Trigonal KLi6AsO6 from first principles

This crystal was modelled from KLi6BiO6 (R-3m) by replacing Bi by As.

How was it computed?
The geometry is from r2SCAN (VASP, 520 eV cutoff) under symmetry constraints. Single-point runs followed with the hybrid HSE06 (VASP). Values from PBEsol (VASP) follow a separate relaxation.

Computing times, on virtual CPUs of a shared Intel Xeon server
Method | k-points | One run
r2SCAN (VASP) | 5×5×5 | 2.3 min on 1 CPU
PBEsol (VASP) | 5×5×5 | 83 s on 1 CPU
r2SCAN+rVV10 (VASP) | 5×5×5 | 2.9 min on 1 CPU
MN15-L (VASP) | 5×5×5 | 13 min on 2 CPUs
HSE06 (VASP) | 3×3×3 | 94 s on 8 CPUs
HSE03 (VASP) | 3×3×3 | 88 s on 8 CPUs
HSE06+BSE (VASP) | 5×5×5 | 17 min on 16 CPUs
One run is the wall time to compute the 14-atom cell from scratch, at fixed geometry with those k-points, plus any analysis of its bands, orbitals and charges, which differs between methods. The time of a method with +BSE in its name includes its semilocal bands and screening, but not the run whose gap it borrows.

For the thermal conductivity, force constants were fitted to randomly displaced supercells, with k-meshes of their own, for the phonons' Boltzmann equation with three-phonon, four-phonon and isotope scattering. The crystal is perfect, ordered and at its 0 K volume, and conduction and scattering by electrons are left out. With r2SCAN or PBEsol, half of about 90 measured crystals came within a fifth and nine in ten within a factor of 2, not counting the softest and most anharmonic, for which no value is given. Heat that tunnels between modes is added, by Wigner's formula. Where no program gave Born charges under r2SCAN, PBEsol's were used, which in eleven tests changed a value by up to 4%. A random alloy can conduct several times less than an ordered one, and tens of times less if its masses differ widely. A learned potential lacks long-range dipole forces, and is typically 10 to 25% from DFT.

Where are the atoms?
Trigonal, R-3m (No. 166, hexagonal axes), with a = 8.030 Å, c = 6.913 Å
Li 18g (0, 0.3388, 1/2)
O 18h (0.2216, 0.4432, 0.013)
K 3a (0, 0, 0)
As 3b (0, 0, 1/2)

What is known of its stability?
At 0 K, PBEsol finds no imaginary vibration at the zone centre.

What does the calculation predict?
Method | Band gap (eV) | Formation energy (eV/atom) | Volume per atom (Å³) | Mean lattice thermal conductivity at 300 K (W/(m K))
r2SCAN | 3.66 | −1.981 | 9.19 | 10.7
HSE06 | 4.84 | n/a | n/a | n/a
PBEsol | 2.83 | −1.852 | 9.28 | 9.2

In r2SCAN the gap is direct; the valence edge is mainly O p; the conduction edge is mainly As s and O p. Excitons were added by the Bethe-Salpeter equation (HSE06+BSE, in VASP), on r2SCAN bands moved rigidly to the gap of HSE06. In tests, such excitons' binding energies lay 10 to 90% above those of published calculations. The ions are held still. In a polar crystal their screening weakens the real binding, at times severalfold if it is well under 1 eV. The equation's k-mesh and limited bands can put its refractive index 5% off, or 10% near the absorption edge. HSE06's gap is often 1 to 3 eV too narrow in a wide-gap crystal, and about 1 eV in a thin film, which puts the excitons too low by as much, and an index up to 15% too high. In HSE06+BSE, the lowest direct exciton's binding energy is 1.05 eV and the mean refractive index at 589 nm is 1.83. The binding energy counts from the smallest direct gap, and that exciton is dark or weak.